Relaxed structures: ScGa3

In ScGa3, every Ga atom was replaced by Al or In. Each began in the structure of ScGa3, and the atoms and the lattice relaxed within its symmetry.

ScAl3 (Pm-3m), held on the lattice of ScGa3, relaxed in PBEsol (Quantum ESPRESSO):
{"group": "Pm-3m", "cell": {"a": 4.05}, "sites": [["Al", "3c", 0, 0.5, 0.5], ["Sc", "1a", 0, 0, 0]]}
